Relaxed structures: IrAg2Zn5

One point defect at a time was put into IrAg2Zn5: Ag vacancy; Zn-on-Ag antisite; N interstitial. The perfect cell has 32 atoms. Its lattice was held, and the atoms relaxed.

A neutral Ag vacancy in IrAg2Zn5 (C2/m), 32-atom cell, relaxed in r2SCAN:
31
Lattice="1.9907 1.9907 -7.3497 0 -7.9628 0 -7.9628 0 0" pbc="T T T"
Ir -5.961 -5.961 -7.336
Zn -3.968 -3.968 -7.346
Zn -0.015 -3.97 -7.325
Zn -3.97 -0.015 -7.325
Zn -3.967 -5.969 -5.603
Zn -0.017 -5.985 -5.624
Zn -5.969 -3.967 -5.603
Zn -1.993 -3.925 -5.565
Zn -3.925 -1.993 -5.565
Zn -0.051 -1.982 -5.588
Zn -1.982 -0.051 -5.588
Zn -5.985 -0.017 -5.624
Ag -5.978 -5.978 -3.763
Ag -1.987 -5.972 -3.759
Ag -5.972 -1.987 -3.759
Ag -3.917 -3.917 -3.596
Ag -0.061 -3.912 -3.612
Ag -3.912 -0.061 -3.612
Ag -0.066 -0.066 -3.608
Zn -3.991 -5.976 -1.771
Zn 0.009 -5.978 -1.76
Zn -5.976 -3.991 -1.771
Zn -5.978 0.009 -1.76
Zn -1.983 -3.985 -1.735
Zn -3.985 -1.983 -1.735
Zn 0.002 -1.986 -1.721
Zn -1.986 0.002 -1.721
Ir -3.995 -7.95 -0.018
Ir -7.95 -3.995 -0.018
Ir -3.991 -3.991 -0.022
Zn -2.006 -2.006 -0.016

A neutral Ag vacancy in IrAg2Zn5 (C2/m), 32-atom cell, relaxed in PBEsol:
31
Lattice="1.9709 1.9709 -7.364 0 -7.8834 0 -7.8834 0 0" pbc="T T T"
Ir -5.9 -5.9 -7.352
Zn -3.931 -3.931 -7.36
Zn -0.012 -3.933 -7.347
Zn -3.933 -0.012 -7.347
Zn -3.929 -5.912 -5.599
Zn -0.014 -5.922 -5.617
Zn -5.912 -3.929 -5.599
Zn -1.972 -3.887 -5.565
Zn -3.887 -1.972 -5.565
Zn -0.049 -1.965 -5.588
Zn -5.922 -0.014 -5.617
Zn -1.965 -0.049 -5.588
Ag -5.918 -5.918 -3.765
Ag -1.967 -5.912 -3.764
Ag -5.912 -1.967 -3.764
Ag -3.878 -3.878 -3.606
Ag -0.062 -3.873 -3.619
Ag -3.873 -0.062 -3.619
Ag -0.068 -0.068 -3.62
Zn -3.95 -5.916 -1.788
Zn 0.008 -5.918 -1.78
Zn -5.916 -3.95 -1.788
Zn -5.918 0.008 -1.78
Zn -1.964 -3.935 -1.75
Zn -3.935 -1.964 -1.75
Zn -0.006 -1.967 -1.741
Zn -1.967 -0.006 -1.741
Ir -3.955 -7.87 -0.015
Ir -7.87 -3.955 -0.015
Ir -3.953 -3.953 -0.017
Zn -1.982 -1.982 -0.007

A neutral Zn-on-Ag antisite in IrAg2Zn5 (C2/m), 32-atom cell, relaxed in r2SCAN:
32
Lattice="1.9907 1.9907 -7.3497 0 -7.9628 0 -7.9628 0 0" pbc="T T T"
Ir -2.001 -5.962 -7.339
Zn 0 -3.98 -7.339
Ir -5.962 -2.001 -7.339
Zn -3.98 0 -7.339
Zn -0.002 -0.002 -7.34
Zn -3.984 -5.966 -5.606
Zn 0.001 -5.976 -5.615
Zn -5.966 -3.984 -5.606
Zn -1.997 -3.954 -5.608
Zn -3.954 -1.997 -5.608
Zn -0.026 -1.986 -5.614
Zn -5.976 0.001 -5.615
Zn -1.986 -0.026 -5.614
Ag -1.99 -5.972 -3.754
Ag -5.972 -1.99 -3.754
Ag -5.974 -5.974 -3.743
Zn -1.991 -1.991 -3.693
Ag -3.938 -3.938 -3.597
Ag -0.043 -3.936 -3.622
Ag -3.936 -0.043 -3.622
Ag -0.044 -0.044 -3.609
Zn -3.975 -5.983 -1.761
Zn -0.006 -5.969 -1.758
Zn -5.983 -3.975 -1.761
Zn -5.969 -0.006 -1.758
Zn -1.978 -3.982 -1.719
Zn -3.982 -1.978 -1.719
Zn 0.001 -1.995 -1.714
Zn -1.995 0.001 -1.714
Ir -7.954 -7.954 -0.009
Zn -5.972 -5.972 -0.018
Ir -3.991 -3.991 -0.039

A neutral Zn-on-Ag antisite in IrAg2Zn5 (C2/m), 32-atom cell, relaxed in PBEsol:
32
Lattice="1.9709 1.9709 -7.364 0 -7.8834 0 -7.8834 0 0" pbc="T T T"
Ir -1.982 -5.902 -7.353
Zn 0 -3.941 -7.354
Ir -5.902 -1.982 -7.353
Zn -3.941 0 -7.354
Zn -0.001 -0.001 -7.357
Zn -3.943 -5.908 -5.602
Zn 0.001 -5.917 -5.614
Zn -5.908 -3.943 -5.602
Zn -1.976 -3.914 -5.608
Zn -3.914 -1.976 -5.608
Zn -0.027 -1.966 -5.616
Zn -5.917 0.001 -5.614
Zn -1.966 -0.027 -5.616
Ag -5.914 -5.914 -3.751
Ag -1.97 -5.912 -3.763
Ag -5.912 -1.97 -3.763
Zn -1.97 -1.97 -3.691
Ag -3.898 -3.898 -3.602
Ag -0.043 -3.897 -3.628
Ag -3.897 -0.043 -3.628
Ag -0.044 -0.044 -3.618
Zn -3.937 -5.925 -1.778
Zn -0.004 -5.911 -1.774
Zn -5.925 -3.937 -1.778
Zn -5.911 -0.004 -1.774
Zn -1.958 -3.946 -1.733
Zn -3.946 -1.958 -1.733
Zn 0.003 -1.974 -1.728
Zn -1.974 0.003 -1.728
Ir -7.873 -7.873 -0.005
Zn -5.912 -5.912 -0.016
Ir -3.952 -3.952 -0.042

A neutral N interstitial in IrAg2Zn5 (C2/m), 32-atom cell, relaxed in r2SCAN:
33
Lattice="1.9907 1.9907 -7.3497 0 -7.9628 0 -7.9628 0 0" pbc="T T T"
Ir -5.877 -5.937 -7.285
Zn -3.921 -3.982 -7.33
Ir -1.972 -2.032 -7.192
Zn 0.071 0.011 -7.225
Zn 0.175 -2.01 -5.654
Zn -1.949 0.115 -5.654
Zn -3.902 -5.993 -5.588
Zn 0.044 -5.958 -5.611
Zn -1.904 -4.085 -5.595
Zn -5.933 -3.963 -5.588
Zn -4.025 -1.965 -5.595
Zn -5.897 -0.017 -5.611
Ag -1.9 -1.961 -4.113
Ag -5.913 -5.974 -3.741
Ag -1.927 -5.985 -3.671
Ag -3.924 -3.984 -3.687
Ag -5.924 -1.988 -3.671
Ag 0.069 -3.992 -3.589
Ag -3.932 0.009 -3.589
Ag 0.077 0.016 -3.63
N -1.964 -2.024 -1.91
Zn 0.083 -5.991 -1.74
Zn -3.939 -5.913 -1.741
Zn -5.853 -3.999 -1.741
Zn -1.969 -4.05 -1.682
Zn -3.99 -2.029 -1.682
Zn 0.094 -1.977 -1.701
Zn -5.93 0.022 -1.74
Zn -1.917 0.033 -1.701
Ir -3.965 -7.904 -0.044
Zn -1.928 -5.988 0
Ir -7.844 -4.025 -0.044
Zn -5.928 -1.989 0

A neutral N interstitial in IrAg2Zn5 (C2/m), 32-atom cell, relaxed in PBEsol:
33
Lattice="1.9709 1.9709 -7.364 0 -7.8834 0 -7.8834 0 0" pbc="T T T"
Zn 0.063 -3.953 -7.354
Zn -3.883 -3.943 -7.351
Zn -3.893 0.003 -7.354
Ir -5.819 -5.879 -7.305
Zn 0.068 0.009 -7.252
Ir -1.947 -2.007 -7.223
Zn -3.868 -5.928 -5.586
Zn 0.048 -5.903 -5.609
Zn -1.891 -4.038 -5.602
Zn -5.868 -3.928 -5.586
Zn -3.978 -1.95 -5.602
Zn 0.165 -1.983 -5.647
Zn -5.843 -0.012 -5.609
Zn -1.923 0.105 -5.647
Ag -1.888 -1.947 -4.099
Ag -5.855 -5.915 -3.743
Ag -1.908 -5.923 -3.69
Ag -3.882 -3.942 -3.68
Ag -5.863 -1.968 -3.69
Ag 0.065 -3.948 -3.599
Ag -3.888 0.005 -3.599
Ag 0.072 0.012 -3.629
N -1.939 -1.999 -1.923
Zn -3.899 -5.864 -1.753
Zn 0.079 -5.925 -1.754
Zn -5.805 -3.958 -1.753
Zn -5.866 0.019 -1.754
Zn -1.947 -4.021 -1.704
Zn -3.961 -2.007 -1.704
Zn 0.11 -1.959 -1.717
Zn -1.9 0.05 -1.717
Ir -3.921 -7.835 -0.033
Ir -7.775 -3.981 -0.033
